Relaxed structures: BaSrSn2Se4

In BaSrSn2Se4, every Sn atom was replaced by Ge or Pb. Each began in the structure of BaSrSn2Se4, and the atoms and the lattice relaxed within its symmetry.

BaSrSn2Se4 (P2/m), relaxed in LDA (GPAW):
{"group": "P2/m", "cell": {"a": 7.5, "b": 4.327, "c": 7.551, "beta": 109.28}, "sites": [["Ba", "1a", 0, 0, 0], ["Se", "2m", 0.2539, 0, 0.7394], ["Se", "2n", 0.2628, 0.5, 0.2651], ["Sn", "1f", 0, 0.5, 0.5], ["Sn", "1g", 0.5, 0, 0.5], ["Sr", "1e", 0.5, 0.5, 0]]}

BaSrSn2Se4 (P2/m), relaxed in optB88-vdW (SIESTA):
{"group": "P2/m", "cell": {"a": 7.698, "b": 4.463, "c": 7.735, "beta": 109.51}, "sites": [["Ba", "1a", 0, 0, 0], ["Se", "2m", 0.2562, 0, 0.745], ["Se", "2n", 0.2604, 0.5, 0.261], ["Sn", "1e", 0.5, 0.5, 0], ["Sn", "1g", 0.5, 0, 0.5], ["Sr", "1f", 0, 0.5, 0.5]]}

BaSrGe2Se4 (P2/m), unstable to distortion according to a learned potential, relaxed in PBEsol (VASP):
{"group": "P2/m", "cell": {"a": 7.341, "b": 4.233, "c": 7.384, "beta": 109.28}, "sites": [["Ba", "1a", 0, 0, 0], ["Ge", "1f", 0, 0.5, 0.5], ["Ge", "1g", 0.5, 0, 0.5], ["Se", "2m", 0.2474, 0, 0.7217], ["Se", "2n", 0.2679, 0.5, 0.2823], ["Sr", "1e", 0.5, 0.5, 0]]}

BaSrGe2Se4 (P2/m), unstable to distortion according to a learned potential, relaxed in optB88-vdW (SIESTA):
{"group": "P2/m", "cell": {"a": 7.465, "b": 4.341, "c": 7.53, "beta": 109.57}, "sites": [["Ba", "1a", 0, 0, 0], ["Ge", "1e", 0.5, 0.5, 0], ["Ge", "1g", 0.5, 0, 0.5], ["Se", "2m", 0.2729, 0, 0.7501], ["Se", "2n", 0.2773, 0.5, 0.267], ["Sr", "1f", 0, 0.5, 0.5]]}

BaSrPb2Se4 (P2/m), relaxed in PBEsol (VASP):
{"group": "P2/m", "cell": {"a": 7.659, "b": 4.421, "c": 7.66, "beta": 109.44}, "sites": [["Ba", "1a", 0, 0, 0], ["Pb", "1e", 0.5, 0.5, 0], ["Pb", "1g", 0.5, 0, 0.5], ["Se", "2m", 0.2547, 0, 0.7454], ["Se", "2n", 0.2586, 0.5, 0.2592], ["Sr", "1f", 0, 0.5, 0.5]]}

BaSrPb2Se4 (P2/m), relaxed in LDA (GPAW):
{"group": "P2/m", "cell": {"a": 7.58, "b": 4.375, "c": 7.588, "beta": 109.42}, "sites": [["Ba", "1a", 0, 0, 0], ["Pb", "1f", 0, 0.5, 0.5], ["Pb", "1g", 0.5, 0, 0.5], ["Se", "2m", 0.2553, 0, 0.7448], ["Se", "2n", 0.2605, 0.5, 0.2596], ["Sr", "1e", 0.5, 0.5, 0]]}

BaSrPb2Se4 (P2/m), relaxed in optB88-vdW (SIESTA):
{"group": "P2/m", "cell": {"a": 7.745, "b": 4.497, "c": 7.794, "beta": 109.56}, "sites": [["Ba", "1a", 0, 0, 0], ["Pb", "1e", 0.5, 0.5, 0], ["Pb", "1g", 0.5, 0, 0.5], ["Se", "2m", 0.2519, 0, 0.7438], ["Se", "2n", 0.2561, 0.5, 0.2592], ["Sr", "1f", 0, 0.5, 0.5]]}

BaSrGe2Se4 (P2/m), held on the lattice of BaSrSn2Se4, relaxed in r2SCAN (VASP):
{"group": "P2/m", "cell": {"a": 7.687, "b": 4.434, "c": 7.688, "beta": 109.42}, "sites": [["Ba", "1a", 0, 0, 0], ["Ge", "1e", 0.5, 0.5, 0], ["Ge", "1g", 0.5, 0, 0.5], ["Se", "2m", 0.2762, 0, 0.7518], ["Se", "2n", 0.2801, 0.5, 0.2673], ["Sr", "1f", 0, 0.5, 0.5]]}

BaSrGe2Se4 (P2/m), held on the lattice of BaSrSn2Se4, relaxed in PBEsol (VASP):
{"group": "P2/m", "cell": {"a": 7.579, "b": 4.373, "c": 7.614, "beta": 109.33}, "sites": [["Ba", "1a", 0, 0, 0], ["Ge", "1f", 0, 0.5, 0.5], ["Ge", "1g", 0.5, 0, 0.5], ["Se", "2m", 0.2472, 0, 0.7223], ["Se", "2n", 0.2671, 0.5, 0.2812], ["Sr", "1e", 0.5, 0.5, 0]]}

BaSrGe2Se4 (P2/m), held on the lattice of BaSrSn2Se4, relaxed in optB88-vdW (SIESTA):
{"group": "P2/m", "cell": {"a": 7.698, "b": 4.463, "c": 7.736, "beta": 109.52}, "sites": [["Ba", "1a", 0, 0, 0], ["Ge", "1e", 0.5, 0.5, 0], ["Ge", "1g", 0.5, 0, 0.5], ["Se", "2m", 0.2718, 0, 0.7501], ["Se", "2n", 0.276, 0.5, 0.2663], ["Sr", "1f", 0, 0.5, 0.5]]}
